Relaxed structures: MgPb5S2Se4

One point defect at a time was put into MgPb5S2Se4: Se vacancy (next to 6 Pb); Pb vacancy (next to 6 Se); Se-on-Pb antisite (next to 2 S and 4 Se). The perfect cell has 36 atoms. Its lattice was held, and the atoms relaxed.

MgPb5S2Se4 (P-1), relaxed in PBEsol:
{"group": "P-1", "cell": {"a": 4.19, "b": 8.419, "c": 9.45, "alpha": 104.01, "beta": 102.81, "gamma": 90.0}, "sites": [["Mg", "1e", 0.5, 0.5, 0], ["Pb", "1d", 0.5, 0, 0], ["Pb", "2i", 0.1656, 0.3522, 0.3329], ["Pb", "2i", 0.1667, 0.8251, 0.328], ["S", "2i", 0.3532, 0.4192, 0.7111], ["Se", "2i", 0.0047, 0.2727, 0.0098], ["Se", "2i", 0.3304, 0.9064, 0.6653]]}

A neutral Se vacancy (next to 6 Pb) in MgPb5S2Se4 (P-1), 36-atom cell, relaxed in PBEsol:
35
Lattice="2.0152 -4.1901 -8.1739 9.2149 2.095 -0.0844 -2.0152 -8.3801 8.1739" pbc="T T T"
Pb 7.669 -2.125 -6.767
Se 1.534 -4.156 -5.944
Pb 4.371 -3.991 -5.462
S 7.746 -4.175 -4.803
Mg 10.211 0.004 -4.156
Mg 1.027 -6.294 -4.072
S 3.53 -6.32 -3.405
S 3.511 -1.998 -3.379
Pb 6.851 -6.294 -2.921
Pb 6.845 -2.102 -2.904
Se 9.688 -6.299 -2.314
Se 9.683 -2.085 -2.3
Pb 3.392 -8.355 -1.535
Pb 3.385 -4.175 -1.451
Se 6.378 -8.419 -0.795
Se 6.328 -4.203 -0.802
Se 6.278 0.001 -0.802
Pb 9.193 0.014 -0.088
Pb 0.05 -10.499 0.038
Pb 0.016 -6.296 0.002
Se 2.924 -6.311 0.723
Se 2.875 -2.015 0.748
Pb 5.845 -6.319 1.384
Pb 5.832 -2.102 1.392
Se -0.434 -8.414 2.199
Se -0.455 -4.198 2.22
Pb 2.377 -8.518 2.797
Pb 2.371 -4.207 2.818
S 5.683 -8.411 3.365
S 5.706 -4.209 3.368
Mg -0.992 -6.29 4.087
S 1.554 -6.321 4.649
Pb 4.811 -6.294 5.242
Se 7.65 -6.29 5.847
Pb 1.331 -8.319 6.758

A neutral Pb vacancy (next to 6 Se) in MgPb5S2Se4 (P-1), 36-atom cell, relaxed in PBEsol:
{"group": "P-1", "cell": {"a": 9.404, "b": 9.45, "c": 11.879, "alpha": 70.86, "beta": 71.33, "gamma": 83.23}, "sites": [["Mg", "1a", 0, 0, 0], ["Mg", "2i", 0.3325, 0.002, 0.666], ["Pb", "2i", 0.004, 0.3312, 0.667], ["Pb", "2i", 0.0119, 0.6777, 0.8329], ["Pb", "2i", 0.3213, 0.3306, 0.8284], ["Pb", "2i", 0.3251, 0.9988, 0.1747], ["Pb", "2i", 0.3271, 0.6737, 0.9954], ["Pb", "2i", 0.3307, 0.3214, 0.3419], ["Pb", "2i", 0.339, 0.676, 0.5044], ["S", "2i", 0.0047, 0.6932, 0.0775], ["S", "2i", 0.326, 0.3027, 0.5898], ["S", "2i", 0.3374, 0.7004, 0.743], ["Se", "2i", 0.0056, 0.6625, 0.586], ["Se", "2i", 0.0165, 0.9954, 0.7719], ["Se", "2i", 0.3245, 0.0082, 0.9084], ["Se", "2i", 0.3287, 0.3359, 0.0804], ["Se", "2i", 0.3402, 0.6623, 0.2519], ["Se", "2i", 0.363, 0.9942, 0.4196]]}

A neutral Se-on-Pb antisite (next to 2 S and 4 Se) in MgPb5S2Se4 (P-1), 36-atom cell, relaxed in PBEsol:
36
Lattice="2.0152 -4.1901 -8.1739 9.2149 2.095 -0.0844 -2.0152 -8.3801 8.1739" pbc="T T T"
Pb 7.883 -2.09 -6.823
Se 1.514 -4.192 -5.957
Pb 4.485 -4.252 -5.584
S 7.62 -4.187 -4.807
Mg 10.063 -4.123 -4.137
Mg 10.06 -0.081 -4.104
S 3.348 -6.095 -3.481
S 3.313 -2.278 -3.442
Pb 6.842 -6.221 -2.899
Pb 6.836 -2.147 -2.899
Se 9.623 -6.251 -2.265
Se 3.926 -4.177 -2.327
Se 9.56 -2.138 -2.252
Pb 3.35 -8.351 -1.475
Se 6.252 -8.358 -0.797
Se 6.292 -0.003 -0.763
Se 6.446 -4.218 -0.623
Pb 9.153 -8.369 -0.046
Pb 0.044 -6.251 0.045
Pb 0.013 -2.132 0.009
Se 2.871 -10.441 0.637
Se 2.933 -2.147 0.685
Se 2.983 -6.28 0.856
Pb 5.908 -6.264 1.436
Pb 5.875 -2.137 1.375
Se -0.426 -4.147 2.346
Se -0.42 -8.432 2.389
Pb 2.439 -8.322 2.799
Pb 2.447 -4.214 2.765
S 5.613 -8.423 3.438
S 5.7 -4.169 3.457
Mg -0.996 -6.282 4.126
S 1.513 -6.247 4.779
Pb 4.822 -6.274 5.284
Se 7.633 -6.267 5.944
Pb 1.356 -8.401 6.705
